Relaxed structures: Ba2BiTaO6

In Ba2BiTaO6, every Ba atom was replaced by Ca or Sr. Each began in the structure of Ba2BiTaO6, and the atoms and the lattice relaxed within its symmetry.

Ba2BiTaO6 (Fm-3m), unstable to distortion according to a learned potential, relaxed in HSE06 (VASP):
{"group": "Fm-3m", "cell": {"a": 8.592}, "sites": [["Ba", "8c", 0.25, 0.25, 0.25], ["Bi", "4a", 0, 0, 0], ["O", "24e", 0, 0, 0.2691], ["Ta", "4b", 0, 0, 0.5]]}

Ba2BiTaO6 (Fm-3m), unstable to distortion according to a learned potential, relaxed in TPSS (VASP):
{"group": "Fm-3m", "cell": {"a": 8.64}, "sites": [["Ba", "8c", 0.25, 0.25, 0.25], ["Bi", "4a", 0, 0, 0], ["O", "24e", 0, 0, 0.2688], ["Ta", "4b", 0, 0, 0.5]]}

Ca2BiTaO6 (Fm-3m), unstable to distortion according to a learned potential, relaxed in HSE06 (VASP):
{"group": "Fm-3m", "cell": {"a": 8.44}, "sites": [["Bi", "4a", 0, 0, 0], ["Ca", "8c", 0.25, 0.25, 0.25], ["O", "24e", 0, 0, 0.2673], ["Ta", "4b", 0, 0, 0.5]]}

Ca2BiTaO6 (Fm-3m), unstable to distortion according to a learned potential, relaxed in PBEsol (GPAW):
{"group": "Fm-3m", "cell": {"a": 8.437}, "sites": [["Bi", "4a", 0, 0, 0], ["Ca", "8c", 0.25, 0.25, 0.25], ["O", "24e", 0, 0, 0.2669], ["Ta", "4b", 0, 0, 0.5]]}

Ca2BiTaO6 (Fm-3m), unstable to distortion according to a learned potential, relaxed in TPSS (VASP):
{"group": "Fm-3m", "cell": {"a": 8.5}, "sites": [["Bi", "4a", 0, 0, 0], ["Ca", "8c", 0.25, 0.25, 0.25], ["O", "24e", 0, 0, 0.2671], ["Ta", "4b", 0, 0, 0.5]]}

Sr2BiTaO6 (Fm-3m), unstable to distortion according to a learned potential, relaxed in PBEsol (GPAW):
{"group": "Fm-3m", "cell": {"a": 8.493}, "sites": [["Bi", "4a", 0, 0, 0], ["O", "24e", 0, 0, 0.2675], ["Sr", "8c", 0.25, 0.25, 0.25], ["Ta", "4b", 0, 0, 0.5]]}

Sr2BiTaO6 (Fm-3m), unstable to distortion according to a learned potential, relaxed in TPSS (VASP):
{"group": "Fm-3m", "cell": {"a": 8.558}, "sites": [["Bi", "4a", 0, 0, 0], ["O", "24e", 0, 0, 0.2677], ["Sr", "8c", 0.25, 0.25, 0.25], ["Ta", "4b", 0, 0, 0.5]]}

Sr2BiTaO6 (Fm-3m), held on the lattice of Ba2BiTaO6, relaxed in HSE06 (VASP):
{"group": "Fm-3m", "cell": {"a": 8.592}, "sites": [["Bi", "4a", 0, 0, 0], ["O", "24e", 0, 0, 0.2687], ["Sr", "8c", 0.25, 0.25, 0.25], ["Ta", "4b", 0, 0, 0.5]]}

Sr2BiTaO6 (Fm-3m), held on the lattice of Ba2BiTaO6, relaxed in PBEsol (GPAW):
{"group": "Fm-3m", "cell": {"a": 8.584}, "sites": [["Bi", "4a", 0, 0, 0], ["O", "24e", 0, 0, 0.2683], ["Sr", "8c", 0.25, 0.25, 0.25], ["Ta", "4b", 0, 0, 0.5]]}

Sr2BiTaO6 (Fm-3m), held on the lattice of Ba2BiTaO6, relaxed in r2SCAN (VASP):
{"group": "Fm-3m", "cell": {"a": 8.613}, "sites": [["Bi", "4a", 0, 0, 0], ["O", "24e", 0, 0, 0.2687], ["Sr", "8c", 0.25, 0.25, 0.25], ["Ta", "4b", 0, 0, 0.5]]}

Sr2BiTaO6 (Fm-3m), held on the lattice of Ba2BiTaO6, relaxed in TPSS (VASP):
{"group": "Fm-3m", "cell": {"a": 8.64}, "sites": [["Bi", "4a", 0, 0, 0], ["O", "24e", 0, 0, 0.2684], ["Sr", "8c", 0.25, 0.25, 0.25], ["Ta", "4b", 0, 0, 0.5]]}
